Relaxed structures: MgAg2Sn

In MgAg2Sn, one Sn atom in 8 was replaced by Al, In or Pb. All runs used one cell of 32 atoms, in which the atoms and the lattice relaxed.

MgAg2Sn (P4/mmm), relaxed in PBEsol:
{"group": "P4/mmm", "cell": {"a": 4.265, "c": 4.151}, "sites": [["Ag", "2e", 0, 0.5, 0.5], ["Mg", "1a", 0, 0, 0], ["Sn", "1c", 0.5, 0.5, 0]]}

MgAg2Sn (P4/mmm), relaxed in HSE12s:
{"group": "P4/mmm", "cell": {"a": 4.316, "c": 4.249}, "sites": [["Ag", "2e", 0, 0.5, 0.5], ["Mg", "1a", 0, 0, 0], ["Sn", "1c", 0.5, 0.5, 0]]}

Al substituting for Sn in MgAg2Sn (P4/mmm), 1 in 8, relaxed in r2SCAN:
{"group": "I4/mmm", "cell": {"a": 8.548, "c": 16.763}, "sites": [["Ag", "16n", 0, 0.2427, 0.3798], ["Ag", "16n", 0, 0.2519, 0.1252], ["Al", "2b", 0, 0, 0.5], ["Mg", "8f", 0.25, 0.25, 0.25], ["Mg", "8h", 0.2488, 0.2488, 0.5], ["Sn", "2a", 0, 0, 0], ["Sn", "4c", 0, 0.5, 0], ["Sn", "4d", 0, 0.5, 0.25], ["Sn", "4e", 0, 0, 0.25]]}

Al substituting for Sn in MgAg2Sn (P4/mmm), 1 in 8, relaxed in PBEsol:
{"group": "I4/mmm", "cell": {"a": 8.512, "c": 16.481}, "sites": [["Ag", "16n", 0, 0.243, 0.3795], ["Ag", "16n", 0, 0.2518, 0.1251], ["Al", "2b", 0, 0, 0.5], ["Mg", "8f", 0.25, 0.25, 0.25], ["Mg", "8h", 0.2488, 0.2488, 0.5], ["Sn", "2a", 0, 0, 0], ["Sn", "4c", 0, 0.5, 0], ["Sn", "4d", 0, 0.5, 0.25], ["Sn", "4e", 0, 0, 0.2498]]}

Al substituting for Sn in MgAg2Sn (P4/mmm), 1 in 8, relaxed in HSE12s:
{"group": "I4/mmm", "cell": {"a": 8.608, "c": 16.887}, "sites": [["Ag", "16n", 0, 0.2439, 0.1208], ["Ag", "16n", 0, 0.2515, 0.3748], ["Al", "2a", 0, 0, 0], ["Mg", "8f", 0.25, 0.25, 0.25], ["Mg", "8h", 0.2492, 0.2492, 0], ["Sn", "2b", 0, 0, 0.5], ["Sn", "4c", 0, 0.5, 0], ["Sn", "4d", 0, 0.5, 0.25], ["Sn", "4e", 0, 0, 0.2497]]}

Al substituting for Sn in MgAg2Sn (P4/mmm), 1 in 8, relaxed in HSE06:
{"group": "I4/mmm", "cell": {"a": 8.599, "c": 16.816}, "sites": [["Ag", "16n", 0, 0.2436, 0.3793], ["Ag", "16n", 0, 0.2516, 0.1252], ["Al", "2b", 0, 0, 0.5], ["Mg", "8f", 0.25, 0.25, 0.25], ["Mg", "8h", 0.2492, 0.2492, 0.5], ["Sn", "2a", 0, 0, 0], ["Sn", "4c", 0, 0.5, 0], ["Sn", "4d", 0, 0.5, 0.25], ["Sn", "4e", 0, 0, 0.2502]]}

In substituting for Sn in MgAg2Sn (P4/mmm), 1 in 8, relaxed in r2SCAN:
{"group": "I4/mmm", "cell": {"a": 8.569, "c": 16.87}, "sites": [["Ag", "16n", 0, 0.2487, 0.3762], ["Ag", "16n", 0, 0.2502, 0.1254], ["In", "2b", 0, 0, 0.5], ["Mg", "8f", 0.25, 0.25, 0.25], ["Mg", "8h", 0.2486, 0.2486, 0], ["Sn", "2a", 0, 0, 0], ["Sn", "4c", 0, 0.5, 0], ["Sn", "4d", 0, 0.5, 0.25], ["Sn", "4e", 0, 0, 0.251]]}

In substituting for Sn in MgAg2Sn (P4/mmm), 1 in 8, relaxed in PBEsol:
{"group": "I4/mmm", "cell": {"a": 8.528, "c": 16.582}, "sites": [["Ag", "16n", 0, 0.2487, 0.124], ["Ag", "16n", 0, 0.2503, 0.3749], ["In", "2a", 0, 0, 0], ["Mg", "8f", 0.25, 0.25, 0.25], ["Mg", "8h", 0.2494, 0.2494, 0.5], ["Sn", "2b", 0, 0, 0.5], ["Sn", "4c", 0, 0.5, 0], ["Sn", "4d", 0, 0.5, 0.25], ["Sn", "4e", 0, 0, 0.2494]]}

In substituting for Sn in MgAg2Sn (P4/mmm), 1 in 8, relaxed in HSE12s:
{"group": "I4/mmm", "cell": {"a": 8.63, "c": 16.99}, "sites": [["Ag", "16n", 0, 0.2492, 0.376], ["Ag", "16n", 0, 0.2501, 0.1254], ["In", "2b", 0, 0, 0.5], ["Mg", "8f", 0.25, 0.25, 0.25], ["Mg", "8h", 0.248, 0.248, 0], ["Sn", "2a", 0, 0, 0], ["Sn", "4c", 0, 0.5, 0], ["Sn", "4d", 0, 0.5, 0.25], ["Sn", "4e", 0, 0, 0.2511]]}

In substituting for Sn in MgAg2Sn (P4/mmm), 1 in 8, relaxed in HSE06:
{"group": "I4/mmm", "cell": {"a": 8.62, "c": 16.92}, "sites": [["Ag", "16n", 0, 0.2491, 0.376], ["Ag", "16n", 0, 0.2502, 0.1254], ["In", "2b", 0, 0, 0.5], ["Mg", "8f", 0.25, 0.25, 0.25], ["Mg", "8h", 0.2482, 0.2482, 0], ["Sn", "2a", 0, 0, 0], ["Sn", "4c", 0, 0.5, 0], ["Sn", "4d", 0, 0.5, 0.25], ["Sn", "4e", 0, 0, 0.251]]}

Pb substituting for Sn in MgAg2Sn (P4/mmm), 1 in 8, relaxed in r2SCAN:
{"group": "I4/mmm", "cell": {"a": 8.59, "c": 16.929}, "sites": [["Ag", "16n", 0, 0.2483, 0.1256], ["Ag", "16n", 0, 0.2542, 0.3733], ["Mg", "8f", 0.25, 0.25, 0.25], ["Mg", "8h", 0.2479, 0.2479, 0], ["Pb", "2b", 0, 0, 0.5], ["Sn", "2a", 0, 0, 0], ["Sn", "4c", 0, 0.5, 0], ["Sn", "4d", 0, 0.5, 0.25], ["Sn", "4e", 0, 0, 0.2516]]}

Pb substituting for Sn in MgAg2Sn (P4/mmm), 1 in 8, relaxed in PBEsol:
{"group": "I4/mmm", "cell": {"a": 8.545, "c": 16.656}, "sites": [["Ag", "16n", 0, 0.2483, 0.1255], ["Ag", "16n", 0, 0.2542, 0.3733], ["Mg", "8f", 0.25, 0.25, 0.25], ["Mg", "8h", 0.2483, 0.2483, 0], ["Pb", "2b", 0, 0, 0.5], ["Sn", "2a", 0, 0, 0], ["Sn", "4c", 0, 0.5, 0], ["Sn", "4d", 0, 0.5, 0.25], ["Sn", "4e", 0, 0, 0.2515]]}

Pb substituting for Sn in MgAg2Sn (P4/mmm), 1 in 8, relaxed in HSE12s:
{"group": "I4/mmm", "cell": {"a": 8.648, "c": 17.054}, "sites": [["Ag", "16n", 0, 0.2485, 0.1255], ["Ag", "16n", 0, 0.2538, 0.3734], ["Mg", "8f", 0.25, 0.25, 0.25], ["Mg", "8h", 0.2477, 0.2477, 0], ["Pb", "2b", 0, 0, 0.5], ["Sn", "2a", 0, 0, 0], ["Sn", "4c", 0, 0.5, 0], ["Sn", "4d", 0, 0.5, 0.25], ["Sn", "4e", 0, 0, 0.2512]]}

Pb substituting for Sn in MgAg2Sn (P4/mmm), 1 in 8, relaxed in HSE06:
{"group": "I4/mmm", "cell": {"a": 8.639, "c": 16.979}, "sites": [["Ag", "16n", 0, 0.2484, 0.3744], ["Ag", "16n", 0, 0.2539, 0.1266], ["Mg", "8f", 0.25, 0.25, 0.25], ["Mg", "8h", 0.2478, 0.2478, 0.5], ["Pb", "2a", 0, 0, 0], ["Sn", "2b", 0, 0, 0.5], ["Sn", "4c", 0, 0.5, 0], ["Sn", "4d", 0, 0.5, 0.25], ["Sn", "4e", 0, 0, 0.2487]]}
